Relaxed structures: Sr2Sb2Te

Films of Sr2Sb2Te with (100) faces were cut to different thicknesses. Each has the bulk's composition, and bare surfaces. Indices refer to the conventional cell of the ordered crystal (I4/mmm). The in-plane lattice was held at the bulk's, and all atoms relaxed.

Sr2Sb2Te (I4/mmm), relaxed in PBEsol:
{"group": "I4/mmm", "cell": {"a": 4.282, "c": 17.679}, "sites": [["Sb", "4d", 0, 0.5, 0.25], ["Sr", "4e", 0, 0, 0.3975], ["Te", "2a", 0, 0, 0]]}

The (100) surface of Sr2Sb2Te (I4/mmm), 4.3 Å film, relaxed in r2SCAN:
10
Lattice="17.9682 0 0 0 4.3345 0 0 0 15.1408" pbc="T T F"
Te 0 0 5.165
Sr 2.209 2.167 5.884
Sr 15.76 2.167 5.884
Sb 4.872 0 6.642
Sb 13.096 0 6.642
Sb 4.112 2.167 8.498
Sb 13.856 2.167 8.498
Sr 6.776 0 9.257
Sr 11.193 0 9.257
Te 8.984 2.167 9.976

The (100) surface of Sr2Sb2Te (I4/mmm), 4.3 Å film, relaxed in PBEsol:
10
Lattice="17.6793 0 0 0 4.2816 0 0 0 15.1408" pbc="T T F"
Te 0 0 5.134
Sr 2.178 2.141 5.883
Sr 15.501 2.141 5.883
Sb 4.806 0 6.645
Sb 12.874 0 6.645
Sb 4.034 2.141 8.496
Sb 13.645 2.141 8.496
Sr 6.661 0 9.258
Sr 11.018 0 9.258
Te 8.84 2.141 10.007

The (100) surface of Sr2Sb2Te (I4/mmm), 6.4 Å film, relaxed in r2SCAN:
15
Lattice="17.9682 0 0 0 4.3345 0 0 0 17.2816" pbc="T T F"
Sb 4.393 0 6.349
Sb 13.575 0 6.349
Sr 1.962 2.167 6.587
Sr 16.006 2.167 6.587
Te 8.984 2.167 7.232
Te 0 0 8.641
Sr 6.915 0 8.641
Sr 11.053 0 8.641
Sb 4.4 2.167 8.641
Sb 13.569 2.167 8.641
Te 8.984 2.167 10.05
Sr 1.962 2.167 10.695
Sr 16.006 2.167 10.695
Sb 4.393 0 10.932
Sb 13.575 0 10.932

The (100) surface of Sr2Sb2Te (I4/mmm), 6.4 Å film, relaxed in PBEsol:
15
Lattice="17.6793 0 0 0 4.2816 0 0 0 17.2816" pbc="T T F"
Sb 4.327 0 6.378
Sb 13.352 0 6.378
Sr 1.902 2.141 6.585
Sr 15.777 2.141 6.585
Te 8.84 2.141 7.238
Te 0 0 8.641
Sr 6.805 0 8.641
Sr 10.874 0 8.641
Sb 4.31 2.141 8.641
Sb 13.369 2.141 8.641
Te 8.84 2.141 10.044
Sr 1.902 2.141 10.696
Sr 15.777 2.141 10.696
Sb 4.327 0 10.903
Sb 13.352 0 10.903

The (100) surface of Sr2Sb2Te (I4/mmm), 8.6 Å film, relaxed in r2SCAN:
20
Lattice="17.9682 0 0 0 4.3345 0 0 0 19.4224" pbc="T T F"
Te 0 0 4.695
Sr 2.059 2.167 5.802
Sr 15.909 2.167 5.802
Sb 4.914 0 6.224
Sb 13.054 0 6.224
Sb 4.394 2.167 8.101
Sb 13.574 2.167 8.101
Sr 6.894 0 8.95
Sr 11.074 0 8.95
Te 0 0 9.318
Te 8.984 2.167 10.105
Sr 2.09 2.167 10.473
Sr 15.878 2.167 10.473
Sb 4.59 0 11.321
Sb 13.378 0 11.321
Sb 4.07 2.167 13.199
Sb 13.898 2.167 13.199
Sr 6.925 0 13.62
Sr 11.044 0 13.62
Te 8.984 2.167 14.728

The (100) surface of Sr2Sb2Te (I4/mmm), 8.6 Å film, relaxed in PBEsol:
20
Lattice="17.6793 0 0 0 4.2816 0 0 0 19.4224" pbc="T T F"
Te 0 0 4.816
Sr 1.951 2.141 6.099
Sr 15.728 2.141 6.099
Sb 4.794 0 6.386
Sb 12.886 0 6.386
Sb 4.367 2.141 8.299
Sb 13.312 2.141 8.299
Sr 6.86 0 8.952
Sr 10.82 0 8.952
Te 0 0 9.071
Te 8.84 2.141 10.351
Sr 1.98 2.141 10.471
Sr 15.699 2.141 10.471
Sb 4.473 0 11.123
Sb 13.207 0 11.123
Sb 4.046 2.141 13.036
Sb 13.633 2.141 13.036
Sr 6.889 0 13.324
Sr 10.791 0 13.324
Te 8.84 2.141 14.607
